Relaxed structures: CdPSe3

Sheets with different numbers of (0001) layers were taken from layered CdPSe3, stacked as in the bulk. Indices refer to the conventional cell of the ordered crystal (R-3). Each sheet stands free in vacuum, and its atoms and in-plane lattice relaxed.

CdPSe3 (R-3), relaxed in LDA (GPAW):
{"group": "R-3", "cell": {"a": 6.412, "c": 19.41}, "sites": [["Cd", "6c", 0, 0, 0.1794], ["P", "6c", 0, 0, 0.4421], ["Se", "18f", 0.0083, 0.362, 0.7433]]}

A sheet of CdPSe3 (R-3), 1 layer, relaxed in LDA (GPAW):
10
Lattice="6.3926 0 0 -3.1963 5.5361 0 0 0 16.5747" pbc="T T F"
Se 0.902 1.791 6.545
Se -2.096 3.859 6.545
Se 1.194 5.422 6.545
P 0 3.691 7.162
Cd 3.196 1.845 8.035
Cd 0 0 8.54
P 0 3.691 9.412
Se 2.294 0.054 10.029
Se 5.199 1.96 10.029
Se 2.096 3.522 10.029

A sheet of CdPSe3 (R-3), 1 layer, relaxed in r2SCAN+D3(BJ) (VASP) (doubtful):
10
Lattice="6.5222 0 0 -3.2611 5.6484 0 0 0 16.5747" pbc="T T F"
Se 1.052 1.96 6.513
Se -2.09 3.757 6.513
Se 1.038 5.58 6.513
P 0 3.766 7.158
Cd 0 0 8.274
Cd 3.261 1.883 8.301
P 0 3.766 9.416
Se -1.038 1.951 10.062
Se 2.09 3.774 10.062
Se -1.052 5.571 10.062

A sheet of CdPSe3 (R-3), 2 layers, relaxed in LDA (GPAW):
20
Lattice="6.4026 0 0 -3.2013 5.5448 0 0 0 23.2638" pbc="T T F"
Se 0.907 1.796 6.656
Se -2.099 3.861 6.656
Se 1.192 5.432 6.656
P 0 3.697 7.264
Cd 3.201 1.848 8.154
Cd 0 0 8.648
P 0 3.697 9.513
Se 2.292 0.047 10.146
Se 5.216 1.961 10.146
Se 2.096 3.537 10.146
Se 4.307 0.16 13.118
Se 1.186 1.735 13.118
Se 4.111 3.65 13.118
P 0 0 13.751
Cd 0 3.697 14.616
Cd 3.201 1.848 15.11
P 0 0 16
Se -0.907 1.9 16.608
Se 2.009 3.81 16.608
Se -1.102 5.38 16.608

A sheet of CdPSe3 (R-3), 2 layers, relaxed in r2SCAN+D3(BJ) (VASP):
20
Lattice="6.5199 0 0 -3.2599 5.6464 0 0 0 23.2638" pbc="T T F"
Se 1.012 1.935 6.473
Se -2.09 3.802 6.473
Se 1.078 5.556 6.473
P 0 3.764 7.116
Cd 3.26 1.882 8.186
Cd 0 0 8.309
P 0 3.764 9.374
Se -1.083 1.975 10.019
Se 2.091 3.721 10.019
Se -1.008 5.597 10.019
Se 4.428 0.044 13.245
Se 1.083 1.789 13.245
Se 4.268 3.813 13.245
P 0 0 13.889
Cd 0 3.764 14.955
Cd 3.26 1.882 15.078
P 0 0 16.148
Se -1.012 1.829 16.79
Se 2.182 3.855 16.79
Se -1.17 5.608 16.79
